Relaxed structures: Hf4ScGaN2

A uniaxial stress strained Hf4ScGaN2 along [1-100]. Positive strain is tensile. Indices refer to the conventional cell of the ordered crystal (P-6m2). The atoms and the rest of the lattice relaxed, so that the only stress is the imposed one.

Hf4ScGaN2 (P-6m2), -1% uniaxial strain along [1-100], relaxed in r2SCAN (VASP):
{"group": "Amm2", "cell": {"a": 14.667, "b": 3.229, "c": 5.525}, "sites": [["Ga", "2b", 0.5, 0, 0.3354], ["Hf", "4c", 0.1792, 0, 0.334], ["Hf", "4c", 0.3511, 0, 0.0004], ["N", "4c", 0.2681, 0, 0.667], ["Sc", "2a", 0, 0, 0.9952]]}

Hf4ScGaN2 (P-6m2), -1% uniaxial strain along [1-100], relaxed in PBEsol (VASP):
{"group": "Amm2", "cell": {"a": 14.6, "b": 3.206, "c": 5.485}, "sites": [["Ga", "2b", 0.5, 0, 0.3362], ["Hf", "4c", 0.1787, 0, 0.3336], ["Hf", "4c", 0.3502, 0, 0.0005], ["N", "4c", 0.2665, 0, 0.6669], ["Sc", "2a", 0, 0, 0.9952]]}

Hf4ScGaN2 (P-6m2), +1% uniaxial strain along [1-100], relaxed in r2SCAN (VASP):
{"group": "Amm2", "cell": {"a": 14.595, "b": 3.215, "c": 5.636}, "sites": [["Ga", "2b", 0.5, 0, 0.6689], ["Hf", "4c", 0.1796, 0, 0.6674], ["Hf", "4c", 0.3512, 0, 0.0002], ["N", "4c", 0.2686, 0, 0.3335], ["Sc", "2a", 0, 0, 0.9955]]}

Hf4ScGaN2 (P-6m2), +1% uniaxial strain along [1-100], relaxed in PBEsol (VASP):
{"group": "Amm2", "cell": {"a": 14.525, "b": 3.192, "c": 5.596}, "sites": [["Ga", "2b", 0.5, 0, 0.6693], ["Hf", "4c", 0.1791, 0, 0.667], ["Hf", "4c", 0.3502, 0, 0.0004], ["N", "4c", 0.267, 0, 0.3335], ["Sc", "2a", 0, 0, 0.9954]]}

Hf4ScGaN2 (P-6m2), +2% uniaxial strain along [1-100], relaxed in r2SCAN (VASP):
{"group": "Amm2", "cell": {"a": 14.561, "b": 3.207, "c": 5.692}, "sites": [["Ga", "2b", 0.5, 0, 0.6714], ["Hf", "4c", 0.1798, 0, 0.6682], ["Hf", "4c", 0.3512, 0, 0.0003], ["N", "4c", 0.2689, 0, 0.3336], ["Sc", "2a", 0, 0, 0.9911]]}

Hf4ScGaN2 (P-6m2), +2% uniaxial strain along [1-100], relaxed in PBEsol (VASP):
{"group": "Amm2", "cell": {"a": 14.49, "b": 3.185, "c": 5.652}, "sites": [["Ga", "2b", 0.5, 0, 0.6718], ["Hf", "4c", 0.1793, 0, 0.6674], ["Hf", "4c", 0.3502, 0, 0.0007], ["N", "4c", 0.2672, 0, 0.3337], ["Sc", "2a", 0, 0, 0.9913]]}

Hf4ScGaN2 (P-6m2), +2% uniaxial strain along [1-100], other dimensions held, relaxed in r2SCAN (VASP):
{"group": "Amm2", "cell": {"a": 14.633, "b": 3.222, "c": 5.692}, "sites": [["Ga", "2b", 0.5, 0, 0.6706], ["Hf", "4c", 0.1803, 0, 0.668], ["Hf", "4c", 0.3511, 0, 0.0002], ["N", "4c", 0.2691, 0, 0.3336], ["Sc", "2a", 0, 0, 0.9924]]}

Hf4ScGaN2 (P-6m2), +2% uniaxial strain along [1-100], other dimensions held, relaxed in PBEsol (VASP):
{"group": "Amm2", "cell": {"a": 14.561, "b": 3.199, "c": 5.652}, "sites": [["Ga", "2b", 0.5, 0, 0.6708], ["Hf", "4c", 0.1799, 0, 0.6674], ["Hf", "4c", 0.3501, 0, 0.0005], ["N", "4c", 0.2674, 0, 0.3337], ["Sc", "2a", 0, 0, 0.9926]]}
